Relaxed structures: SiGe

In SiGe, every Ge atom was replaced by C or Sn. Each began in the structure of SiGe, and the atoms and the lattice relaxed within its symmetry.

SiGe (P-4m2), relaxed in r2SCAN (VASP):
{"group": "P-4m2", "cell": {"a": 3.923, "c": 11.094}, "sites": [["Ge", "1a", 0, 0, 0], ["Ge", "1d", 0, 0, 0.5], ["Ge", "2g", 0, 0.5, 0.3699], ["Si", "2f", 0.5, 0.5, 0.245], ["Si", "2g", 0, 0.5, 0.8746]]}

SiGe (P-4m2), relaxed in MS-B86bl (VASP):
{"group": "P-4m2", "cell": {"a": 3.929, "c": 11.155}, "sites": [["Ge", "1a", 0, 0, 0], ["Ge", "1d", 0, 0, 0.5], ["Ge", "2g", 0, 0.5, 0.3683], ["Si", "2f", 0.5, 0.5, 0.2442], ["Si", "2g", 0, 0.5, 0.8751]]}

SiGe (P-4m2), relaxed in MS2 (GPAW):
{"group": "P-4m2", "cell": {"a": 3.924, "c": 11.103}, "sites": [["Ge", "1a", 0, 0, 0], ["Ge", "1d", 0, 0, 0.5], ["Ge", "2g", 0, 0.5, 0.37], ["Si", "2f", 0.5, 0.5, 0.2449], ["Si", "2g", 0, 0.5, 0.8743]]}

SiGe (P-4m2), relaxed in optB88-vdW (SIESTA):
{"group": "P-4m2", "cell": {"a": 3.996, "c": 11.295}, "sites": [["Ge", "1a", 0, 0, 0], ["Ge", "1d", 0, 0, 0.5], ["Ge", "2g", 0, 0.5, 0.3694], ["Si", "2f", 0.5, 0.5, 0.2443], ["Si", "2g", 0, 0.5, 0.8746]]}

SiC (P-4m2), relaxed in r2SCAN (VASP):
{"group": "P-4m2", "cell": {"a": 2.916, "c": 9.932}, "sites": [["C", "1a", 0, 0, 0], ["C", "1d", 0, 0, 0.5], ["C", "2g", 0, 0.5, 0.4114], ["Si", "2f", 0.5, 0.5, 0.2947], ["Si", "2g", 0, 0.5, 0.8851]]}

SiC (P-4m2), relaxed in PBEsol (GPAW):
{"group": "P-4m2", "cell": {"a": 2.889, "c": 10.042}, "sites": [["C", "1a", 0, 0, 0], ["C", "1d", 0, 0, 0.5], ["C", "2g", 0, 0.5, 0.414], ["Si", "2f", 0.5, 0.5, 0.2959], ["Si", "2g", 0, 0.5, 0.8852]]}

SiC (P-4m2), relaxed in MS-B86bl (VASP):
{"group": "P-4m2", "cell": {"a": 2.906, "c": 10.022}, "sites": [["C", "1a", 0, 0, 0], ["C", "1d", 0, 0, 0.5], ["C", "2g", 0, 0.5, 0.4123], ["Si", "2f", 0.5, 0.5, 0.295], ["Si", "2g", 0, 0.5, 0.885]]}

SiC (P-4m2), relaxed in optB88-vdW (SIESTA):
{"group": "P-4m2", "cell": {"a": 2.975, "c": 9.994}, "sites": [["C", "1a", 0, 0, 0], ["C", "1d", 0, 0, 0.5], ["C", "2g", 0, 0.5, 0.4109], ["Si", "2f", 0.5, 0.5, 0.2945], ["Si", "2g", 0, 0.5, 0.8855]]}

SiSn (P-4m2), relaxed in r2SCAN (VASP):
{"group": "P-4m2", "cell": {"a": 4.22, "c": 12.124}, "sites": [["Si", "2f", 0.5, 0.5, 0.2285], ["Si", "2g", 0, 0.5, 0.8744], ["Sn", "1a", 0, 0, 0], ["Sn", "1d", 0, 0, 0.5], ["Sn", "2g", 0, 0.5, 0.3533]]}

SiSn (P-4m2), relaxed in PBEsol (GPAW):
{"group": "P-4m2", "cell": {"a": 4.207, "c": 12.057}, "sites": [["Si", "2f", 0.5, 0.5, 0.2283], ["Si", "2g", 0, 0.5, 0.8742], ["Sn", "1a", 0, 0, 0], ["Sn", "1d", 0, 0, 0.5], ["Sn", "2g", 0, 0.5, 0.3533]]}

SiSn (P-4m2), relaxed in AM05 (VASP):
{"group": "P-4m2", "cell": {"a": 4.22, "c": 12.113}, "sites": [["Si", "2f", 0.5, 0.5, 0.2281], ["Si", "2g", 0, 0.5, 0.874], ["Sn", "1a", 0, 0, 0], ["Sn", "1d", 0, 0, 0.5], ["Sn", "2g", 0, 0.5, 0.3534]]}

SiSn (P-4m2), relaxed in MS-B86bl (VASP):
{"group": "P-4m2", "cell": {"a": 4.233, "c": 12.172}, "sites": [["Si", "2f", 0.5, 0.5, 0.2286], ["Si", "2g", 0, 0.5, 0.8741], ["Sn", "1a", 0, 0, 0], ["Sn", "1d", 0, 0, 0.5], ["Sn", "2g", 0, 0.5, 0.3537]]}

SiSn (P-4m2), relaxed in MS2 (GPAW):
{"group": "P-4m2", "cell": {"a": 4.199, "c": 12.103}, "sites": [["Si", "2f", 0.5, 0.5, 0.2289], ["Si", "2g", 0, 0.5, 0.874], ["Sn", "1a", 0, 0, 0], ["Sn", "1d", 0, 0, 0.5], ["Sn", "2g", 0, 0.5, 0.3542]]}

SiSn (P-4m2), relaxed in optB88-vdW (SIESTA):
{"group": "P-4m2", "cell": {"a": 4.29, "c": 12.33}, "sites": [["Si", "2f", 0.5, 0.5, 0.2284], ["Si", "2g", 0, 0.5, 0.8745], ["Sn", "1a", 0, 0, 0], ["Sn", "1d", 0, 0, 0.5], ["Sn", "2g", 0, 0.5, 0.3535]]}
